Computed properties of In5Al2GaP3Sb5 (Pm)

This crystal was modelled from In5Ga3P3Sb5 (Pm; itself made from InSb by substitution) by replacing 66.7% of the Ga by Al in an ordered pattern.

Method
VASP relaxed the cell in r2SCAN, with PBE PAW potentials (Al, P, Ga_d, In_d, Sb), a 450 eV cutoff, Gaussian smearing of 0.02 eV. A copy was also relaxed with PBEsol (VASP) and the machine-learned potential SevenNet-l3i5.

Computing times, on virtual CPUs of a shared Intel Xeon server
Method | k-points | One run
r2SCAN (VASP) | 4×6×2 | 2.9 min on 8 CPUs
PBEsol (VASP) | 4×6×2 | 3.4 min on 4 CPUs
r2SCAN0 (VASP) | 2×4×1 | 16 min on 4 CPUs
SevenNet-l3i5 | n/a | under 1 s on 1 CPU
One run is the wall time to compute the 16-atom cell from scratch, at fixed geometry with those k-points, plus any analysis of its bands, orbitals and charges, which differs between methods.

The formation energy's elemental references include orthorhombic P.

Properties
Formation energy (eV/atom): r2SCAN gives −0.257, PBEsol gives −0.108, SevenNet-l3i5 gives −0.181
Volume per atom (Å³): r2SCAN gives 29.19, PBEsol gives 28.82, SevenNet-l3i5 gives 30.12
Bulk modulus (GPa): SevenNet-l3i5 gives 46

It has no band gap in r2SCAN.

Stability
At 0 K, SevenNet-l3i5 finds no imaginary vibration in a supercell of 32 atoms.

Structure
The crystal is monoclinic, Pm (No. 6), with a = 7.536 Å, b = 4.354 Å, c = 14.444 Å, β = 99.8°. Its sites are P 1a (0.921, 0, 0.8140), 1a (0.197, 0, 0.5657), 1a (0.701, 0, 0.0540); Al 1a (0.973, 0, 0.9848), 1a (0.486, 0, 0.5153); Ga 1b (0.769, 1/2, 0.7590); In 1b (0.518, 1/2, 0.0032), 1a (0.226, 0, 0.7482), 1b (0.020, 1/2, 0.5088), 1b (0.253, 1/2, 0.2440), 1a (0.749, 0, 0.2349); Sb 1b (0.447, 1/2, 0.8090), 1b (0.686, 1/2, 0.5736), 1b (0.939, 1/2, 0.3136), 1a (0.447, 0, 0.3243), 1b (0.167, 1/2, 0.0477). Ga has 2 P at 2.53 and 2 Sb at 2.64 Å.